Tetragonal Mg3Cu4Ga from first principles

Mg3Cu4Ga was built from Mg3Pd4Al (I4/mmm) by replacing Pd by Cu, then replacing Al by Ga.

How was it computed?
The geometry is from r2SCAN (500 eV cutoff) under symmetry constraints. Values from the hybrid HSE06, PBEsol and the machine-learned potential PET-OMat-S follow a separate relaxation.

Computing times, on virtual CPUs of a shared AMD EPYC server
Method | k-points | One run
r2SCAN | 8×8×8 | 40 s on 1 CPU
PBEsol | 8×8×8 | 38 s on 1 CPU
r2SCAN+SOC | 8×8×8 | 61 s on 2 CPUs
HSE06 | 7×7×7 | 35 s on 6 CPUs
PET-OMat-S | n/a | under 1 s on 1 CPU
One run is the wall time to compute the 8-atom cell from scratch, at fixed geometry with those k-points, plus any analysis of its bands, orbitals and charges, which differs between methods.

r2SCAN: This metal's shear constants change too much with the k-mesh or smearing to give. HSE06 tends to make a metal's bands too wide and its moments too large, so a GGA is often nearer to measurement. The density of states is a broadened average over interpolated bands, and can be 20% or more from the value at the Fermi level itself.

What does the calculation predict?
Property | r2SCAN | HSE06 | PBEsol | PET-OMat-S
Formation energy (eV/atom) | −0.103 | −0.145 | −0.105 | −0.117
Volume per atom (Å³) | 14.45 | 14.94 | 14.33 | 14.82
Bulk modulus (GPa) | 87 | 77 | 87 | 78
Density of states at E_F (states/eV per atom) | 0.21 | 0.19 | 0.22 | n/a
Shear modulus (GPa) | n/a | 47 | n/a | 35
Debye temperature from elasticity (K) | n/a | 390 | n/a | 341
Highest phonon at Γ (cm⁻¹) | n/a | 290 | 299 | 289

It has no band gap in r2SCAN. It has none in HSE06 either.

What is known of its stability?
At 0 K, PBEsol finds no imaginary vibration at the zone centre.

Where are the atoms?
The crystal is tetragonal (I4/mmm). Its primitive cell in fractional coordinates:
a, b, c = 4.337, 4.337, 6.87 Å; α, β, γ = 108.4°, 71.6°, 90°
Mg 0 0 0
Mg 0.2532 0.7468 0.4936
Mg 0.7468 0.2532 0.5064
Ga 0.5 0.5 0
Cu 0.6171 0.8829 0.7658
Cu 0.3829 0.1171 0.2342
Cu 0.1171 0.3829 0.7658
Cu 0.8829 0.6171 0.2342